Relaxed structures: RbSrCO3F

Films of RbSrCO3F with (11-20) faces were cut to different thicknesses. Each has the bulk's composition, and bare surfaces. The in-plane lattice was held at the bulk's, and all atoms relaxed.

RbSrCO3F (P-6m2), relaxed in r2SCAN+D3(BJ):
{"group": "P-6m2", "cell": {"a": 5.27, "c": 4.772}, "sites": [["C", "1b", 0, 0, 0.5], ["F", "1e", "2/3", "1/3", 0], ["O", "3k", 0.1412, 0.2823, 0.5], ["Rb", "1c", "1/3", "2/3", 0], ["Sr", "1f", "2/3", "1/3", 0.5]]}

The (11-20) surface of RbSrCO3F (P-6m2), 5.3 Å film, relaxed in r2SCAN:
14
Lattice="4.7937 0 0 0 9.1648 0 0 0 17.8747" pbc="T T F"
O 2.397 2.147 6.646
F 0 4.852 7.587
Rb 0 7.786 7.568
O 2.397 0.18 7.73
C 2.397 1.471 7.711
Sr 2.397 4.374 7.709
O 2.397 2.101 8.88
O 2.397 6.683 8.995
O 2.397 4.762 10.145
C 2.397 6.054 10.164
Sr 2.397 8.956 10.165
F 0 0.27 10.288
Rb 0 3.204 10.307
O 2.397 6.73 11.229

The (11-20) surface of RbSrCO3F (P-6m2), 5.3 Å film, relaxed in PBEsol:
14
Lattice="4.7606 0 0 0 9.1296 0 0 0 17.8747" pbc="T T F"
O 2.38 2.145 6.65
F 0 4.847 7.557
Rb 0 7.743 7.56
O 2.38 0.17 7.737
C 2.38 1.467 7.717
Sr 2.38 4.354 7.719
O 2.38 2.097 8.89
O 2.38 6.662 8.985
O 2.38 4.735 10.138
C 2.38 6.032 10.157
Sr 2.38 8.919 10.156
F 0 0.282 10.317
Rb 0 3.178 10.315
O 2.38 6.71 11.225

The (11-20) surface of RbSrCO3F (P-6m2), 5.3 Å film, relaxed in r2SCAN+D3(BJ):
14
Lattice="4.7723 0 0 0 9.1279 0 0 0 17.8747" pbc="T T F"
O 2.386 2.134 6.64
F 0 4.847 7.572
Rb 0 7.754 7.555
O 2.386 0.171 7.729
C 2.386 1.461 7.707
Sr 2.386 4.359 7.706
O 2.386 2.094 8.874
O 2.386 6.658 9.001
O 2.386 4.735 10.145
C 2.386 6.025 10.168
Sr 2.386 8.923 10.168
F 0 0.283 10.303
Rb 0 3.19 10.32
O 2.386 6.698 11.235

The (11-20) surface of RbSrCO3F (P-6m2), 7.9 Å film, relaxed in r2SCAN:
21
Lattice="4.7937 0 0 0 9.1648 0 0 0 20.5101" pbc="T T F"
O 2.397 2.183 6.551
O 2.397 0.205 7.644
C 2.397 1.491 7.607
Rb 0 7.832 7.634
Sr 2.397 4.374 7.738
F 0 4.872 7.66
O 2.397 2.124 8.778
O 2.397 6.711 9.134
Sr 2.397 -0.001 10.255
Rb 0 2.942 10.255
O 2.397 4.779 10.255
C 2.397 6.077 10.255
F 0 9.101 10.255
O 2.397 6.711 11.376
O 2.397 2.124 11.732
Sr 2.397 4.374 12.772
F 0 4.872 12.85
O 2.397 0.205 12.866
C 2.397 1.491 12.903
Rb 0 7.832 12.876
O 2.397 2.183 13.96

The (11-20) surface of RbSrCO3F (P-6m2), 7.9 Å film, relaxed in PBEsol:
21
Lattice="4.7606 0 0 0 9.1296 0 0 0 20.5101" pbc="T T F"
O 2.38 2.184 6.56
C 2.38 1.488 7.618
F 0 4.861 7.644
Rb 0 7.801 7.647
O 2.38 0.198 7.656
Sr 2.38 4.354 7.751
O 2.38 2.121 8.793
O 2.38 6.687 9.131
Sr 2.38 0 10.255
Rb 0 2.915 10.255
O 2.38 4.749 10.255
C 2.38 6.053 10.255
F 0 9.062 10.255
O 2.38 6.687 11.379
O 2.38 2.121 11.717
Sr 2.38 4.354 12.759
O 2.38 0.198 12.854
C 2.38 1.488 12.892
F 0 4.861 12.866
Rb 0 7.801 12.863
O 2.38 2.184 13.95

The (11-20) surface of RbSrCO3F (P-6m2), 7.9 Å film, relaxed in r2SCAN+D3(BJ):
21
Lattice="4.7723 0 0 0 9.1279 0 0 0 20.5101" pbc="T T F"
O 2.386 2.173 6.549
O 2.386 0.198 7.645
C 2.386 1.483 7.607
Rb 0 7.797 7.636
Sr 2.386 4.361 7.737
F 0 4.862 7.661
O 2.386 2.117 8.777
O 2.386 6.685 9.135
Rb 0 2.933 10.255
O 2.386 4.754 10.255
C 2.386 6.051 10.255
F 0 9.063 10.255
Sr 2.386 9.127 10.255
O 2.386 6.685 11.375
O 2.386 2.117 11.733
Sr 2.386 4.361 12.773
F 0 4.862 12.849
O 2.386 0.198 12.865
C 2.386 1.483 12.903
Rb 0 7.797 12.874
O 2.386 2.173 13.961

The (11-20) surface of RbSrCO3F (P-6m2), 10.5 Å film, relaxed in r2SCAN:
28
Lattice="4.7937 0 0 0 9.1648 0 0 0 23.1455" pbc="T T F"
O 2.397 2.166 6.574
C 2.397 1.492 7.641
F 0 4.882 7.616
Rb 0 7.836 7.617
O 2.397 0.207 7.692
Sr 2.397 4.373 7.708
O 2.397 2.138 8.805
O 2.397 6.715 9.047
O 2.397 4.796 10.203
C 2.397 6.089 10.174
Sr 2.397 0.008 10.263
Rb 0 2.999 10.325
F 0 9.126 10.292
O 2.397 6.744 11.283
O 2.397 2.161 11.862
Rb 0 7.582 12.82
O 2.397 0.214 12.943
F 0 4.544 12.854
Sr 2.397 4.59 12.882
C 2.397 1.507 12.972
O 2.397 2.132 14.098
O 2.397 6.721 14.341
Sr 2.397 8.956 15.437
F 0 0.3 15.529
Rb 0 3.254 15.528
O 2.397 4.789 15.453
C 2.397 6.074 15.504
O 2.397 6.748 16.572

The (11-20) surface of RbSrCO3F (P-6m2), 10.5 Å film, relaxed in PBEsol:
28
Lattice="4.7606 0 0 0 9.1296 0 0 0 23.1455" pbc="T T F"
O 2.38 2.166 6.589
F 0 4.875 7.598
Rb 0 7.804 7.63
O 2.38 0.199 7.711
C 2.38 1.489 7.659
Sr 2.38 4.354 7.724
O 2.38 2.137 8.826
O 2.38 6.692 9.048
O 2.38 4.767 10.205
C 2.38 6.064 10.177
Sr 2.38 0.008 10.266
Rb 0 2.979 10.341
F 0 9.087 10.299
O 2.38 6.719 11.291
O 2.38 2.154 11.855
F 0 4.522 12.847
Rb 0 7.544 12.805
O 2.38 0.202 12.94
Sr 2.38 4.572 12.88
C 2.38 1.499 12.969
O 2.38 2.128 14.098
O 2.38 6.702 14.32
O 2.38 4.764 15.434
Sr 2.38 8.919 15.421
F 0 0.31 15.548
Rb 0 3.24 15.516
C 2.38 6.054 15.487
O 2.38 6.731 16.557

The (11-20) surface of RbSrCO3F (P-6m2), 10.5 Å film, relaxed in r2SCAN+D3(BJ):
28
Lattice="4.7723 0 0 0 9.1279 0 0 0 23.1455" pbc="T T F"
O 2.386 2.158 6.575
C 2.386 1.484 7.643
F 0 4.872 7.623
Rb 0 7.802 7.625
O 2.386 0.199 7.694
Sr 2.386 4.36 7.712
O 2.386 2.131 8.805
O 2.386 6.691 9.055
O 2.386 4.771 10.207
C 2.386 6.063 10.18
Sr 2.386 0.007 10.265
Rb 0 2.988 10.328
F 0 9.089 10.298
O 2.386 6.716 11.29
O 2.386 2.152 11.855
F 0 4.525 12.848
Rb 0 7.552 12.817
O 2.386 0.207 12.939
Sr 2.386 4.571 12.881
C 2.386 1.5 12.966
O 2.386 2.127 14.091
O 2.386 6.694 14.34
Sr 2.386 8.924 15.433
F 0 0.308 15.523
Rb 0 3.238 15.521
O 2.386 4.763 15.452
C 2.386 6.048 15.503
O 2.386 6.721 16.571

The (11-20) surface of RbSrCO3F (P-6m2), 13.2 Å film, relaxed in r2SCAN:
35
Lattice="4.7937 0 0 0 9.1648 0 0 0 25.7809" pbc="T T F"
O 2.397 2.18 6.554
C 2.397 1.496 7.616
F 0 4.882 7.638
Rb 0 7.839 7.615
O 2.397 0.21 7.657
Sr 2.397 4.376 7.721
O 2.397 2.133 8.784
O 2.397 6.715 9.074
O 2.397 4.798 10.23
C 2.397 6.091 10.202
Sr 2.397 9.163 10.237
Rb 0 2.999 10.298
F 0 9.126 10.269
O 2.397 6.744 11.312
O 2.397 2.169 11.776
O 2.397 0.233 12.89
C 2.397 1.522 12.89
F 0 4.566 12.89
Sr 2.397 4.588 12.89
Rb 0 7.637 12.89
O 2.397 2.169 14.005
O 2.397 6.744 14.469
Rb 0 2.999 15.482
F 0 9.126 15.512
Sr 2.397 9.163 15.544
O 2.397 4.798 15.551
C 2.397 6.091 15.579
O 2.397 6.715 16.707
O 2.397 2.133 16.997
O 2.397 0.21 18.124
Sr 2.397 4.376 18.06
F 0 4.882 18.143
C 2.397 1.496 18.165
Rb 0 7.839 18.166
O 2.397 2.18 19.227

The (11-20) surface of RbSrCO3F (P-6m2), 13.2 Å film, relaxed in PBEsol:
35
Lattice="4.7606 0 0 0 9.1296 0 0 0 25.7809" pbc="T T F"
O 2.38 2.181 6.574
C 2.38 1.494 7.638
F 0 4.873 7.627
Rb 0 7.808 7.631
O 2.38 0.203 7.68
Sr 2.38 4.357 7.743
O 2.38 2.131 8.81
O 2.38 6.693 9.081
O 2.38 4.769 10.238
C 2.38 6.067 10.211
Sr 2.38 9.128 10.245
Rb 0 2.978 10.316
F 0 9.091 10.281
O 2.38 6.72 11.326
O 2.38 2.163 11.773
O 2.38 0.222 12.89
C 2.38 1.514 12.89
F 0 4.541 12.89
Sr 2.38 4.57 12.89
Rb 0 7.61 12.89
O 2.38 2.163 14.008
O 2.38 6.72 14.455
Rb 0 2.978 15.465
O 2.38 4.769 15.543
F 0 9.091 15.5
Sr 2.38 9.128 15.536
C 2.38 6.067 15.57
O 2.38 6.693 16.7
O 2.38 2.131 16.971
Sr 2.38 4.357 18.038
O 2.38 0.203 18.101
C 2.38 1.494 18.143
F 0 4.873 18.154
Rb 0 7.808 18.15
O 2.38 2.181 19.206

The (11-20) surface of RbSrCO3F (P-6m2), 13.2 Å film, relaxed in r2SCAN+D3(BJ):
35
Lattice="4.7723 0 0 0 9.1279 0 0 0 25.7809" pbc="T T F"
O 2.386 2.17 6.562
C 2.386 1.488 7.623
F 0 4.872 7.649
Rb 0 7.804 7.625
O 2.386 0.202 7.666
Sr 2.386 4.363 7.73
O 2.386 2.125 8.791
O 2.386 6.691 9.084
O 2.386 4.773 10.237
C 2.386 6.066 10.21
Sr 2.386 9.126 10.246
Rb 0 2.988 10.309
F 0 9.091 10.287
O 2.386 6.718 11.321
O 2.386 2.162 11.777
O 2.386 0.227 12.89
C 2.386 1.514 12.89
F 0 4.545 12.89
Sr 2.386 4.57 12.89
Rb 0 7.605 12.89
O 2.386 2.162 14.004
O 2.386 6.718 14.46
Rb 0 2.988 15.472
O 2.386 4.773 15.544
F 0 9.091 15.494
Sr 2.386 9.126 15.535
C 2.386 6.066 15.571
O 2.386 6.691 16.697
O 2.386 2.125 16.99
O 2.386 0.202 18.115
Sr 2.386 4.363 18.051
F 0 4.872 18.132
C 2.386 1.488 18.157
Rb 0 7.804 18.156
O 2.386 2.17 19.219
